Tetragonal TiIr2In from first principles

TiIr2In was derived from HfIr2In (I4/mmm) by replacing Hf by Ti.

How was it computed?
Structure relaxed by r2SCAN in our DFT code. Relaxed separately: the hybrid HSE06 (our DFT code).

Computing times, on virtual CPUs of a shared AMD EPYC server
Method | k-points | One run
r2SCAN (our DFT code) | 13×13×13 | 49 s on 1 CPU
r2SCAN+SOC (our DFT code) | 13×13×13 | 82 s on 4 CPUs
HSE06 (our DFT code) | 11×11×11 | 28 s on 8 CPUs
HISS (our DFT code) | 11×11×11 | 26 s on 8 CPUs
PBEsol+DMFT (w2dynamics) | 16×16×16 | not given
One run is the wall time to compute the 4-atom cell from scratch, at fixed geometry with those k-points, plus any analysis of its bands, orbitals and charges, which differs between methods. DMFT's k-points and times are for primitive cells, which can have fewer atoms, and one run covers its bands and all the iterations of its loop.

In a related crystal, the Drude plasma energy (mean over directions) still moved with a finer grid through the Fermi surface. The plasma energy is the unscreened one, from the bands' slopes on the Fermi surface, which was sampled on a fine grid of its own, and not on the k-mesh. It is not the plasmon's energy, which is shifted by transitions between bands. Among metals that have been measured, Drude fits to optical data mostly come within 10% of such values for simple and noble metals. They are up to about 40% lower for transition metals and their compounds, and lower still for strongly correlated ones. The mean over directions is a root mean square, and can be far from the value in any one direction: here the values in the basal plane and along c differ by a factor of up to 3.5. Spin-orbit coupling can matter with Ir: in tests on metals with 5d elements, it lowered the plasma energy by 5% typically and 17% at most. The resistivity is only the part that phonons cause in a perfect, ordered crystal, by the Boltzmann equation with harmonic phonons and no thermal expansion. In tests, half of 74 compounds measured 1.1 to 2 times r2SCAN's value, or 1.2 to 2.1 times PBEsol's, in part from their defects. A quarter measured more, carbides often several times as much, and a few about a third less than was computed. Spin-orbit coupling is left out, and can matter with Ir: in tests with Ta, W, Re, Ir and Pt, leaving it out put the resistivity 4 to 36% low. The mean over directions is the inverse of the mean conductivity, and is near a polycrystal's value. HSE06 tends to make a metal's bands too wide and its moments too large, so a GGA is often nearer to measurement.

Where are the atoms?
The crystal is tetragonal (I4/mmm). Its primitive cell in POSCAR format:
TiIr2In
1.0
-2.097 2.097 3.5664
2.097 -2.097 3.5664
2.097 2.097 -3.5664
In Ti Ir
1 1 2
Direct
0.5 0.5 0
0 0 0
0.75 0.25 0.5
0.25 0.75 0.5

What does the calculation predict?
Property | r2SCAN | HSE06
Formation energy (eV/atom) | −0.667 | −0.761
Volume per atom (Å³) | 15.68 | 15.53
Resistivity from phonons at 300 K (mean over directions), in μΩ cm | 11.8 | n/a
Drude plasma energy (mean over directions), in eV | 5.01 | n/a

It has no band gap in r2SCAN, and the states at the Fermi level are mainly Ir d and Ti d. It has none in HSE06 or HISS either. Local-orbital BLYP in the program SIESTA disagrees on the volume per atom, giving 16.83 Å³. Dynamical mean-field theory (PBEsol+DMFT in w2dynamics; U = 3.7 eV and J = 0.57 eV on Ti d) describes the paramagnet at 600 K. Such results depend on U and J. The paramagnet is a Fermi liquid. It has a mass enhancement of 1.1 and no large unscreened d moment.

What is known of its stability?
At 0 K, r2SCAN finds no imaginary vibration in a supercell of 256 atoms.